Crystal record: PbZrN2 (R-3m)

PbZrN2 was modelled from SrZrN2 (R-3m) by replacing Sr by Pb.

The geometry is from r2SCAN (VASP, 520 eV cutoff) under symmetry constraints. Single-point runs followed with G0W0@HSE06 (VASP). Values from PBEsol (VASP) follow a separate relaxation.

Computing times, on virtual CPUs of a shared AMD EPYC server
Method | k-points | One run
r2SCAN (VASP) | 12×12×12 | 4.5 min on 1 CPU
PBEsol (VASP) | 12×12×12 | 2 min on 1 CPU
r2SCAN+rVV10 (VASP) | 12×12×12 | 5.1 min on 1 CPU
M08-HX (VASP) | 7×7×7 | 20 min on 16 CPUs
HSE06 (VASP) | 7×7×7 | 21 min on 16 CPUs
G0W0@HSE06 (VASP) | 4×4×4 | 21 min on 16 CPUs
evGW0@r2SCAN (VASP) | 4×4×4 | 9.3 min on 16 CPUs
RPA@r2SCAN (VASP) | n/a | 81 min on 8 CPUs
One run is the wall time to compute the 4-atom cell from scratch, at fixed geometry with those k-points, plus any analysis of its bands, orbitals and charges, which differs between methods. The RPA's time for a cell covers about twenty starts of its program, on the primitive cell and several k-meshes, which count as one run.

A machine-learned potential finds that this structure, once disturbed, distorts and gains at least 86 meV per atom. The G0W0@HSE06 gap is rough, as its basis and k-mesh aren't fully converged. Spin-orbit coupling is left out of the properties listed below, though the crystal holds Pb.

Property | r2SCAN | G0W0@HSE06 | PBEsol
Band gap (eV) | 0.34 | 0.43 | 0.15
Formation energy (eV/atom) | −0.794 | n/a | −0.733
Volume per atom (Å³) | 14.84 | n/a | 14.50
Bulk modulus (GPa) | n/a | n/a | 160
Harmonic-mean hole mass (m_e) | 0.33 | n/a | n/a

In r2SCAN the gap is indirect; the valence edge is mainly N p; the conduction edge is mainly N p and Pb p. The self-consistent evGW0@r2SCAN in the program VASP gives a band gap of 0.29 eV. M08-HX typically makes a semiconductor's gap 2.1 eV too wide. The hybrid M08-HX in the program VASP disagrees on the band gap, giving 2.83 eV. Local-orbital LDA in the program SIESTA disagrees on the formation energy, giving −1.121 eV/atom.

At 0 K, r2SCAN finds it unstable, with imaginary vibration at the zone centre (down to 115i cm⁻¹), though local-orbital LDA in the program SIESTA finds no imaginary vibration at the zone centre. The RPA's numerical error is about 5 meV per atom in a crystal with a clear gap and 15 in one without, or at times three times that, so it doesn't resolve smaller differences. In RPA@r2SCAN (VASP), at the r2SCAN geometry, this crystal's formation energy from the elements is −0.672 eV/atom.

The crystal is trigonal (R-3m). Its primitive cell in extended XYZ format, in Å:
4
Lattice="-3.3619 0 0 1.6809 -2.9115 0 1.6809 0.9705 6.0638" pbc="T T T"
N 0 -1.941 1.888
N 0 0 4.176
Pb 0 0 0
Zr 1.681 -0.97 3.032